Crystal record: AgSbSeTe (P3m1)

The starting structure is that of MnTe (P6_3/mmc), with half of the Te replaced by Se and Mn replaced by equal parts of Ag and Sb in one ordered arrangement.

Method
Quantum ESPRESSO relaxed the cell in PBE, with GBRV 1.5 ultrasoft PBE pseudopotentials, cutoffs of 50 Ry for the orbitals and 400 Ry for the density, and Gaussian smearing of 0.02 eV. That geometry also served for the hybrid PBE0 (PySCF). A copy was also relaxed with the machine-learned potential SevenNet-l3i5.

Computing times, on virtual CPUs of a shared server
Method | k-points | One run
PBE (Quantum ESPRESSO) | 7×7×4 | 3.3 min on 1 CPU
PBE0 (PySCF) | 4×4×2 | not given
SevenNet-l3i5 | n/a | under 1 s on 1 CPU
One run is the wall time to compute the 4-atom cell from scratch, at fixed geometry with those k-points, plus any analysis of its bands, orbitals and charges, which differs between methods.

The PBE0 k-mesh misses a band edge, which was reached by a step of 0.55 eV along the PBE bands. Spin-orbit coupling is left out of the properties listed below, though the crystal holds Te.

Structure
Trigonal, P3m1 (No. 156), with a = 4.237 Å, c = 6.927 Å
Se 1b (1/3, 2/3, 0.257)
Ag 1a (0, 0, 0.486)
Sb 1a (0, 0, 0.016)
Te 1c (2/3, 1/3, 0.741)

Ag has 1 Sb at 3.26, 3 Se at 2.91 and 3 Te at 3.02 Å.

Properties
Property | Method and value
Band gap (eV) | PBE0 gives 1.07
Formation energy (eV/atom) | PBE gives −0.104, SevenNet-l3i5 gives −0.109
Volume per atom (Å³) | PBE gives 26.93, SevenNet-l3i5 gives 27.01
Bulk modulus (GPa) | SevenNet-l3i5 gives 54
Highest TO phonon at Γ (cm⁻¹) | PBE gives 146, SevenNet-l3i5 gives 139

Stability
At 0 K, PBE finds no imaginary vibration at the zone centre.